Relaxed structures: Pt3Ni5Ge3Si5

Hydrostatic pressure was applied to Pt3Ni5Ge3Si5. The atoms and the lattice relaxed at each pressure.

Pt3Ni5Ge3Si5 (Cm), relaxed in HSE06 (our DFT code):
{"group": "Cm", "cell": {"a": 10.77, "b": 6.889, "c": 7.919, "beta": 132.49}, "sites": [["Ge", "2a", 0.2509, 0.5, 0.4265], ["Ge", "4b", 0.4303, 0.2662, 0.9114], ["Ni", "2a", 0.0273, 0.5, 0.8054], ["Ni", "2a", 0.0352, 0, 0.8085], ["Ni", "2a", 0.2089, 0.5, 0.6923], ["Ni", "4b", 0.2252, 0.2444, 0.1916], ["Pt", "2a", 0.2218, 0, 0.6958], ["Pt", "4b", 0.0256, 0.2479, 0.308], ["Si", "2a", 0.2519, 0, 0.4184], ["Si", "2a", 0.31, 0.5, 0.0685], ["Si", "2a", 0.3195, 0, 0.083], ["Si", "4b", 0.0061, 0.2542, 0.5899]]}

Pt3Ni5Ge3Si5 (Cm), relaxed in LDA (SIESTA):
{"group": "Cm", "cell": {"a": 10.635, "b": 6.897, "c": 7.847, "beta": 132.33}, "sites": [["Ge", "2a", 0.2519, 0.5, 0.4248], ["Ge", "4b", 0.4291, 0.2662, 0.9096], ["Ni", "2a", 0.0263, 0.5, 0.8051], ["Ni", "2a", 0.035, 0, 0.8096], ["Ni", "2a", 0.207, 0.5, 0.6899], ["Ni", "4b", 0.2261, 0.2446, 0.1912], ["Pt", "2a", 0.2198, 0, 0.6951], ["Pt", "4b", 0.0274, 0.2465, 0.3093], ["Si", "2a", 0.2534, 0, 0.4176], ["Si", "2a", 0.3101, 0.5, 0.0689], ["Si", "2a", 0.3209, 0, 0.0861], ["Si", "4b", 0.0052, 0.2551, 0.5913]]}

Pt3Ni5Ge3Si5 (Cm), at 3 GPa, relaxed in r2SCAN (our DFT code):
{"group": "Cm", "cell": {"a": 10.654, "b": 6.909, "c": 7.887, "beta": 132.19}, "sites": [["Ge", "2a", 0.2519, 0.5, 0.4268], ["Ge", "4b", 0.4306, 0.2647, 0.9113], ["Ni", "2a", 0.0268, 0.5, 0.8034], ["Ni", "2a", 0.0333, 0, 0.8079], ["Ni", "2a", 0.2101, 0.5, 0.6925], ["Ni", "4b", 0.2261, 0.2455, 0.1935], ["Pt", "2a", 0.2213, 0, 0.6968], ["Pt", "4b", 0.0256, 0.247, 0.3067], ["Si", "2a", 0.2543, 0, 0.4202], ["Si", "2a", 0.3099, 0.5, 0.0678], ["Si", "2a", 0.3189, 0, 0.0847], ["Si", "4b", 0.0044, 0.2545, 0.5884]]}

Pt3Ni5Ge3Si5 (Cm), at 3 GPa, relaxed in PBEsol (VASP):
{"group": "Cm", "cell": {"a": 10.628, "b": 6.906, "c": 7.842, "beta": 132.31}, "sites": [["Ge", "2a", 0.2515, 0.5, 0.4245], ["Ge", "4b", 0.429, 0.2653, 0.9095], ["Ni", "2a", 0.0262, 0.5, 0.806], ["Ni", "2a", 0.0339, 0, 0.8098], ["Ni", "2a", 0.2074, 0.5, 0.6894], ["Ni", "4b", 0.2259, 0.2457, 0.191], ["Pt", "2a", 0.2198, 0, 0.6955], ["Pt", "4b", 0.0278, 0.2468, 0.3088], ["Si", "2a", 0.2531, 0, 0.4175], ["Si", "2a", 0.3104, 0.5, 0.0693], ["Si", "2a", 0.3207, 0, 0.0865], ["Si", "4b", 0.0058, 0.255, 0.5914]]}

Pt3Ni5Ge3Si5 (Cm), at 3 GPa, relaxed in HSE06 (our DFT code):
{"group": "Cm", "cell": {"a": 10.717, "b": 6.851, "c": 7.874, "beta": 132.5}, "sites": [["Ge", "2a", 0.2516, 0.5, 0.4265], ["Ge", "4b", 0.4298, 0.2665, 0.9112], ["Ni", "2a", 0.0272, 0.5, 0.8065], ["Ni", "2a", 0.0354, 0, 0.8094], ["Ni", "2a", 0.2081, 0.5, 0.6913], ["Ni", "4b", 0.2251, 0.245, 0.1906], ["Pt", "2a", 0.2214, 0, 0.6956], ["Pt", "4b", 0.0265, 0.248, 0.3086], ["Si", "2a", 0.2524, 0, 0.418], ["Si", "2a", 0.3101, 0.5, 0.0681], ["Si", "2a", 0.3197, 0, 0.0832], ["Si", "4b", 0.0056, 0.2544, 0.5902]]}

Pt3Ni5Ge3Si5 (Cm), at 3 GPa, relaxed in LDA (SIESTA):
{"group": "Cm", "cell": {"a": 10.588, "b": 6.863, "c": 7.801, "beta": 132.35}, "sites": [["Ge", "2a", 0.2525, 0.5, 0.4248], ["Ge", "4b", 0.4286, 0.2667, 0.9092], ["Ni", "2a", 0.0262, 0.5, 0.8065], ["Ni", "2a", 0.0352, 0, 0.8105], ["Ni", "2a", 0.206, 0.5, 0.6889], ["Ni", "4b", 0.2259, 0.2453, 0.1902], ["Pt", "2a", 0.2195, 0, 0.6949], ["Pt", "4b", 0.028, 0.2466, 0.3098], ["Si", "2a", 0.2538, 0, 0.4172], ["Si", "2a", 0.3103, 0.5, 0.0686], ["Si", "2a", 0.3212, 0, 0.0864], ["Si", "4b", 0.005, 0.2552, 0.5919]]}

Pt3Ni5Ge3Si5 (Cm), at 6 GPa, relaxed in r2SCAN (our DFT code):
{"group": "Cm", "cell": {"a": 10.609, "b": 6.872, "c": 7.842, "beta": 132.22}, "sites": [["Ge", "2a", 0.2526, 0.5, 0.4268], ["Ge", "4b", 0.4301, 0.2651, 0.9111], ["Ni", "2a", 0.0268, 0.5, 0.8048], ["Ni", "2a", 0.0336, 0, 0.8089], ["Ni", "2a", 0.2092, 0.5, 0.6914], ["Ni", "4b", 0.2259, 0.246, 0.1923], ["Pt", "2a", 0.2209, 0, 0.6966], ["Pt", "4b", 0.0265, 0.2471, 0.3074], ["Si", "2a", 0.2547, 0, 0.4198], ["Si", "2a", 0.3101, 0.5, 0.0675], ["Si", "2a", 0.3192, 0, 0.085], ["Si", "4b", 0.004, 0.2546, 0.5888]]}

Pt3Ni5Ge3Si5 (Cm), at 6 GPa, relaxed in PBEsol (VASP):
{"group": "Cm", "cell": {"a": 10.579, "b": 6.874, "c": 7.798, "beta": 132.33}, "sites": [["Ge", "2a", 0.2521, 0.5, 0.4244], ["Ge", "4b", 0.4285, 0.2656, 0.9092], ["Ni", "2a", 0.0261, 0.5, 0.8072], ["Ni", "2a", 0.0341, 0, 0.8107], ["Ni", "2a", 0.2066, 0.5, 0.6885], ["Ni", "4b", 0.2258, 0.2463, 0.19], ["Pt", "2a", 0.2194, 0, 0.6953], ["Pt", "4b", 0.0286, 0.2469, 0.3095], ["Si", "2a", 0.2535, 0, 0.417], ["Si", "2a", 0.3106, 0.5, 0.069], ["Si", "2a", 0.321, 0, 0.0868], ["Si", "4b", 0.0055, 0.2551, 0.5919]]}

Pt3Ni5Ge3Si5 (Cm), at 6 GPa, relaxed in HSE06 (our DFT code):
{"group": "Cm", "cell": {"a": 10.667, "b": 6.816, "c": 7.831, "beta": 132.5}, "sites": [["Ge", "2a", 0.2523, 0.5, 0.4266], ["Ge", "4b", 0.4295, 0.2669, 0.911], ["Ni", "2a", 0.0271, 0.5, 0.8076], ["Ni", "2a", 0.0355, 0, 0.8102], ["Ni", "2a", 0.2073, 0.5, 0.6904], ["Ni", "4b", 0.2251, 0.2455, 0.1897], ["Pt", "2a", 0.221, 0, 0.6954], ["Pt", "4b", 0.0272, 0.2482, 0.3091], ["Si", "2a", 0.2528, 0, 0.4177], ["Si", "2a", 0.3102, 0.5, 0.0678], ["Si", "2a", 0.3198, 0, 0.0834], ["Si", "4b", 0.0053, 0.2545, 0.5905]]}

Pt3Ni5Ge3Si5 (Cm), at 6 GPa, relaxed in LDA (SIESTA):
{"group": "Cm", "cell": {"a": 10.543, "b": 6.832, "c": 7.758, "beta": 132.38}, "sites": [["Ge", "2a", 0.253, 0.5, 0.4247], ["Ge", "4b", 0.4281, 0.2671, 0.9089], ["Ni", "2a", 0.0262, 0.5, 0.8077], ["Ni", "2a", 0.0355, 0, 0.8114], ["Ni", "2a", 0.2052, 0.5, 0.6879], ["Ni", "4b", 0.2258, 0.2458, 0.1892], ["Pt", "2a", 0.2192, 0, 0.6948], ["Pt", "4b", 0.0288, 0.2467, 0.3104], ["Si", "2a", 0.2542, 0, 0.4167], ["Si", "2a", 0.3105, 0.5, 0.0684], ["Si", "2a", 0.3216, 0, 0.0868], ["Si", "4b", 0.0047, 0.2553, 0.5923]]}

Pt3Ni5Ge3Si5 (Cm), at 9 GPa, relaxed in r2SCAN (our DFT code):
{"group": "Cm", "cell": {"a": 10.569, "b": 6.837, "c": 7.802, "beta": 132.25}, "sites": [["Ge", "2a", 0.2531, 0.5, 0.4268], ["Ge", "4b", 0.4296, 0.2654, 0.9109], ["Ni", "2a", 0.0267, 0.5, 0.806], ["Ni", "2a", 0.0339, 0, 0.8098], ["Ni", "2a", 0.2083, 0.5, 0.6904], ["Ni", "4b", 0.2257, 0.2465, 0.1913], ["Pt", "2a", 0.2206, 0, 0.6965], ["Pt", "4b", 0.0272, 0.2471, 0.308], ["Si", "2a", 0.2551, 0, 0.4194], ["Si", "2a", 0.3101, 0.5, 0.0671], ["Si", "2a", 0.3195, 0, 0.0853], ["Si", "4b", 0.0037, 0.2547, 0.5891]]}

Pt3Ni5Ge3Si5 (Cm), at 9 GPa, relaxed in PBEsol (VASP):
{"group": "Cm", "cell": {"a": 10.538, "b": 6.843, "c": 7.757, "beta": 132.37}, "sites": [["Ge", "2a", 0.2527, 0.5, 0.4244], ["Ge", "4b", 0.4279, 0.2659, 0.9088], ["Ni", "2a", 0.0261, 0.5, 0.8084], ["Ni", "2a", 0.0343, 0, 0.8116], ["Ni", "2a", 0.2059, 0.5, 0.6876], ["Ni", "4b", 0.2256, 0.2467, 0.1891], ["Pt", "2a", 0.2191, 0, 0.6951], ["Pt", "4b", 0.0293, 0.247, 0.31], ["Si", "2a", 0.2539, 0, 0.4166], ["Si", "2a", 0.3108, 0.5, 0.0687], ["Si", "2a", 0.3212, 0, 0.0872], ["Si", "4b", 0.0052, 0.2552, 0.5923]]}

Pt3Ni5Ge3Si5 (Cm), at 9 GPa, relaxed in HSE06 (our DFT code):
{"group": "Cm", "cell": {"a": 10.621, "b": 6.784, "c": 7.792, "beta": 132.51}, "sites": [["Ge", "2a", 0.2528, 0.5, 0.4267], ["Ge", "4b", 0.4291, 0.2672, 0.9108], ["Ni", "2a", 0.027, 0.5, 0.8085], ["Ni", "2a", 0.0357, 0, 0.811], ["Ni", "2a", 0.2066, 0.5, 0.6896], ["Ni", "4b", 0.225, 0.246, 0.189], ["Pt", "2a", 0.2207, 0, 0.6953], ["Pt", "4b", 0.0278, 0.2482, 0.3095], ["Si", "2a", 0.2532, 0, 0.4173], ["Si", "2a", 0.3102, 0.5, 0.0675], ["Si", "2a", 0.32, 0, 0.0837], ["Si", "4b", 0.005, 0.2546, 0.5908]]}

Pt3Ni5Ge3Si5 (Cm), at 9 GPa, relaxed in LDA (SIESTA):
{"group": "Cm", "cell": {"a": 10.498, "b": 6.806, "c": 7.715, "beta": 132.4}, "sites": [["Ge", "2a", 0.2535, 0.5, 0.4245], ["Ge", "4b", 0.4275, 0.2673, 0.9084], ["Ni", "2a", 0.0261, 0.5, 0.8088], ["Ni", "2a", 0.0357, 0, 0.8123], ["Ni", "2a", 0.2044, 0.5, 0.687], ["Ni", "4b", 0.2257, 0.2462, 0.1884], ["Pt", "2a", 0.2189, 0, 0.6947], ["Pt", "4b", 0.0294, 0.2468, 0.3109], ["Si", "2a", 0.2545, 0, 0.4161], ["Si", "2a", 0.3107, 0.5, 0.0682], ["Si", "2a", 0.322, 0, 0.0874], ["Si", "4b", 0.0045, 0.2554, 0.5929]]}
